Crystal record: Hg5Al2 (C2/c)

Hg5Al2 was built from Ag5Al2 (C2/c) by replacing Ag by Hg.

We optimised the atoms and lattice with plane-wave r2SCAN in VASP, keeping the symmetry. For comparison we relaxed it with PBEsol (GPAW) and the machine-learned potential PET-OMAD-S.

Computing times, on virtual CPUs of a shared AMD EPYC server
Method | k-points | One run
r2SCAN (VASP) | 7×7×4 | not given
r2SCAN (GPAW) | 7×7×4 | 26 min on 8 CPUs
PBEsol (GPAW) | 7×7×4 | 11 min on 8 CPUs
v2-sregTM (VASP) | 7×7×4 | not given
PET-OMAD-S | n/a | under 1 s on 1 CPU
One run is the wall time to compute the 14-atom cell from scratch, at fixed geometry with those k-points, plus any analysis of its bands, orbitals and charges, which differs between methods.

An atom moved by 2.3 Å as the cell relaxed, so its bonds may not be those that it was built with. The cell's proportions changed by 69% as it relaxed. A machine-learned potential finds that this structure, once disturbed, distorts and gains at least 17 meV per atom. The density of states is a broadened average over interpolated bands, and can be 20% or more from the value at the Fermi level itself.

Monoclinic, C2/c (No. 15), with a = 17.266 Å, b = 6.242 Å, c = 6.211 Å, β = 103.8°
Al 8f (0.1249, 0.368, 0.050)
Hg 4e (0, 0.448, 1/4), 8f (0.0931, 0.007, 0.305), 8f (0.2709, 0.180, 0.274)

Formation energy (eV/atom): r2SCAN gives 0.103, PBEsol gives 0.036, PET-OMAD-S gives 0.023
Volume per atom (Å³): r2SCAN gives 23.21, PBEsol gives 22.29, PET-OMAD-S gives 22.02
Bulk modulus (GPa): PET-OMAD-S gives 51
Density of states within 0.4 eV of E_F (states/eV per atom): r2SCAN gives 0.33, PBEsol gives 0.34

It has no band gap in r2SCAN.

At 0 K, PET-OMAD-S finds no imaginary vibration in a supercell of 28 atoms. In r2SCAN it is unstable against its elements.